Relaxed structures: Ga2SeS

Biaxial strain was applied to Ga2SeS in the (0001) plane. Positive strain is tensile. The atoms and the rest of the lattice relaxed, so that the only stress is the imposed one.

Ga2SeS (P63mc), relaxed in PBEsol+D3(BJ) (GPAW):
{"group": "P6_3mc", "cell": {"a": 3.638, "c": 15.292}, "sites": [["Ga", "2b", "1/3", "2/3", 0.1682], ["Ga", "2b", "1/3", "2/3", 0.3268], ["S", "2b", "1/3", "2/3", 0.5982], ["Se", "2b", "1/3", "2/3", 0.9068]]}

Ga2SeS (P63mc), relaxed in r2SCAN+D4 (VASP):
{"group": "P6_3mc", "cell": {"a": 3.669, "c": 15.865}, "sites": [["Ga", "2b", "1/3", "2/3", 0.1708], ["Ga", "2b", "1/3", "2/3", 0.3241], ["S", "2b", "1/3", "2/3", 0.6058], ["Se", "2b", "1/3", "2/3", 0.8993]]}

Ga2SeS (P63mc), relaxed in BLYP+D3(BJ) (SIESTA):
{"group": "P6_3mc", "cell": {"a": 3.726, "c": 15.299}, "sites": [["Ga", "2b", "1/3", "2/3", 0.1677], ["Ga", "2b", "1/3", "2/3", 0.3272], ["S", "2b", "1/3", "2/3", 0.5979], ["Se", "2b", "1/3", "2/3", 0.9072]]}

Ga2SeS (P63mc), -0.5% biaxial strain in the (0001) plane, relaxed in r2SCAN+D3(BJ) (VASP):
{"group": "P6_3mc", "cell": {"a": 3.647, "c": 15.831}, "sites": [["Ga", "2b", "1/3", "2/3", 0.1707], ["Ga", "2b", "1/3", "2/3", 0.3242], ["S", "2b", "1/3", "2/3", 0.605], ["Se", "2b", "1/3", "2/3", 0.9001]]}

Ga2SeS (P63mc), -0.5% biaxial strain in the (0001) plane, relaxed in PBE+D3(BJ) (VASP):
{"group": "P6_3mc", "cell": {"a": 3.662, "c": 15.719}, "sites": [["Ga", "2b", "1/3", "2/3", 0.1696], ["Ga", "2b", "1/3", "2/3", 0.3251], ["S", "2b", "1/3", "2/3", 0.6022], ["Se", "2b", "1/3", "2/3", 0.9031]]}

Ga2SeS (P63mc), -0.5% biaxial strain in the (0001) plane, relaxed in PBEsol+D3(BJ) (GPAW):
{"group": "P6_3mc", "cell": {"a": 3.62, "c": 15.336}, "sites": [["Ga", "2b", "1/3", "2/3", 0.1684], ["Ga", "2b", "1/3", "2/3", 0.3266], ["S", "2b", "1/3", "2/3", 0.598], ["Se", "2b", "1/3", "2/3", 0.907]]}

Ga2SeS (P63mc), -0.5% biaxial strain in the (0001) plane, relaxed in r2SCAN+D4 (VASP):
{"group": "P6_3mc", "cell": {"a": 3.651, "c": 15.909}, "sites": [["Ga", "2b", "1/3", "2/3", 0.171], ["Ga", "2b", "1/3", "2/3", 0.3239], ["S", "2b", "1/3", "2/3", 0.6057], ["Se", "2b", "1/3", "2/3", 0.8994]]}

Ga2SeS (P63mc), -0.5% biaxial strain in the (0001) plane, relaxed in BLYP+D3(BJ) (SIESTA):
{"group": "P6_3mc", "cell": {"a": 3.708, "c": 15.335}, "sites": [["Ga", "2b", "1/3", "2/3", 0.1679], ["Ga", "2b", "1/3", "2/3", 0.327], ["S", "2b", "1/3", "2/3", 0.5978], ["Se", "2b", "1/3", "2/3", 0.9073]]}

Ga2SeS (P63mc), -1% biaxial strain in the (0001) plane, relaxed in r2SCAN+D3(BJ) (VASP):
{"group": "P6_3mc", "cell": {"a": 3.629, "c": 15.864}, "sites": [["Ga", "2b", "1/3", "2/3", 0.1709], ["Ga", "2b", "1/3", "2/3", 0.3241], ["S", "2b", "1/3", "2/3", 0.6047], ["Se", "2b", "1/3", "2/3", 0.9003]]}

Ga2SeS (P63mc), -1% biaxial strain in the (0001) plane, relaxed in PBE+D3(BJ) (VASP):
{"group": "P6_3mc", "cell": {"a": 3.643, "c": 15.755}, "sites": [["Ga", "2b", "1/3", "2/3", 0.1698], ["Ga", "2b", "1/3", "2/3", 0.3249], ["S", "2b", "1/3", "2/3", 0.602], ["Se", "2b", "1/3", "2/3", 0.9033]]}

Ga2SeS (P63mc), -1% biaxial strain in the (0001) plane, relaxed in PBEsol+D3(BJ) (GPAW):
{"group": "P6_3mc", "cell": {"a": 3.601, "c": 15.377}, "sites": [["Ga", "2b", "1/3", "2/3", 0.1687], ["Ga", "2b", "1/3", "2/3", 0.3263], ["S", "2b", "1/3", "2/3", 0.5978], ["Se", "2b", "1/3", "2/3", 0.9072]]}

Ga2SeS (P63mc), -1% biaxial strain in the (0001) plane, relaxed in r2SCAN+D4 (VASP):
{"group": "P6_3mc", "cell": {"a": 3.633, "c": 15.955}, "sites": [["Ga", "2b", "1/3", "2/3", 0.1713], ["Ga", "2b", "1/3", "2/3", 0.3237], ["S", "2b", "1/3", "2/3", 0.6056], ["Se", "2b", "1/3", "2/3", 0.8995]]}

Ga2SeS (P63mc), -1% biaxial strain in the (0001) plane, relaxed in BLYP+D3(BJ) (SIESTA):
{"group": "P6_3mc", "cell": {"a": 3.689, "c": 15.369}, "sites": [["Ga", "2b", "1/3", "2/3", 0.1682], ["Ga", "2b", "1/3", "2/3", 0.3268], ["S", "2b", "1/3", "2/3", 0.5976], ["Se", "2b", "1/3", "2/3", 0.9075]]}

Ga2SeS (P63mc), -1.5% biaxial strain in the (0001) plane, relaxed in r2SCAN+D3(BJ) (VASP):
{"group": "P6_3mc", "cell": {"a": 3.611, "c": 15.907}, "sites": [["Ga", "2b", "1/3", "2/3", 0.1711], ["Ga", "2b", "1/3", "2/3", 0.3238], ["S", "2b", "1/3", "2/3", 0.6046], ["Se", "2b", "1/3", "2/3", 0.9005]]}

Ga2SeS (P63mc), -1.5% biaxial strain in the (0001) plane, relaxed in PBE+D3(BJ) (VASP):
{"group": "P6_3mc", "cell": {"a": 3.625, "c": 15.792}, "sites": [["Ga", "2b", "1/3", "2/3", 0.17], ["Ga", "2b", "1/3", "2/3", 0.3247], ["S", "2b", "1/3", "2/3", 0.6018], ["Se", "2b", "1/3", "2/3", 0.9035]]}

Ga2SeS (P63mc), -1.5% biaxial strain in the (0001) plane, relaxed in PBEsol+D3(BJ) (GPAW):
{"group": "P6_3mc", "cell": {"a": 3.583, "c": 15.417}, "sites": [["Ga", "2b", "1/3", "2/3", 0.1689], ["Ga", "2b", "1/3", "2/3", 0.3261], ["S", "2b", "1/3", "2/3", 0.5977], ["Se", "2b", "1/3", "2/3", 0.9073]]}

Ga2SeS (P63mc), -1.5% biaxial strain in the (0001) plane, relaxed in r2SCAN+D4 (VASP):
{"group": "P6_3mc", "cell": {"a": 3.614, "c": 16.014}, "sites": [["Ga", "2b", "1/3", "2/3", 0.1716], ["Ga", "2b", "1/3", "2/3", 0.3234], ["S", "2b", "1/3", "2/3", 0.6056], ["Se", "2b", "1/3", "2/3", 0.8995]]}

Ga2SeS (P63mc), -1.5% biaxial strain in the (0001) plane, relaxed in BLYP+D3(BJ) (SIESTA):
{"group": "P6_3mc", "cell": {"a": 3.67, "c": 15.405}, "sites": [["Ga", "2b", "1/3", "2/3", 0.1684], ["Ga", "2b", "1/3", "2/3", 0.3266], ["S", "2b", "1/3", "2/3", 0.5974], ["Se", "2b", "1/3", "2/3", 0.9076]]}

Ga2SeS (P63mc), -1.5% biaxial strain in the (0001) plane, other dimensions held, relaxed in r2SCAN+D3(BJ) (VASP):
{"group": "P6_3mc", "cell": {"a": 3.611, "c": 15.794}, "sites": [["Ga", "2b", "1/3", "2/3", 0.1706], ["Ga", "2b", "1/3", "2/3", 0.3243], ["S", "2b", "1/3", "2/3", 0.6037], ["Se", "2b", "1/3", "2/3", 0.9013]]}

Ga2SeS (P63mc), -1.5% biaxial strain in the (0001) plane, other dimensions held, relaxed in PBE+D3(BJ) (VASP):
{"group": "P6_3mc", "cell": {"a": 3.625, "c": 15.675}, "sites": [["Ga", "2b", "1/3", "2/3", 0.1695], ["Ga", "2b", "1/3", "2/3", 0.3251], ["S", "2b", "1/3", "2/3", 0.601], ["Se", "2b", "1/3", "2/3", 0.9043]]}

Ga2SeS (P63mc), -1.5% biaxial strain in the (0001) plane, other dimensions held, relaxed in PBEsol+D3(BJ) (GPAW):
{"group": "P6_3mc", "cell": {"a": 3.583, "c": 15.294}, "sites": [["Ga", "2b", "1/3", "2/3", 0.1684], ["Ga", "2b", "1/3", "2/3", 0.3266], ["S", "2b", "1/3", "2/3", 0.5967], ["Se", "2b", "1/3", "2/3", 0.9083]]}

Ga2SeS (P63mc), -1.5% biaxial strain in the (0001) plane, other dimensions held, relaxed in r2SCAN+D4 (VASP):
{"group": "P6_3mc", "cell": {"a": 3.614, "c": 15.865}, "sites": [["Ga", "2b", "1/3", "2/3", 0.1709], ["Ga", "2b", "1/3", "2/3", 0.324], ["S", "2b", "1/3", "2/3", 0.6044], ["Se", "2b", "1/3", "2/3", 0.9007]]}

Ga2SeS (P63mc), -1.5% biaxial strain in the (0001) plane, other dimensions held, relaxed in BLYP+D3(BJ) (SIESTA):
{"group": "P6_3mc", "cell": {"a": 3.67, "c": 15.299}, "sites": [["Ga", "2b", "1/3", "2/3", 0.168], ["Ga", "2b", "1/3", "2/3", 0.3269], ["S", "2b", "1/3", "2/3", 0.5969], ["Se", "2b", "1/3", "2/3", 0.9083]]}
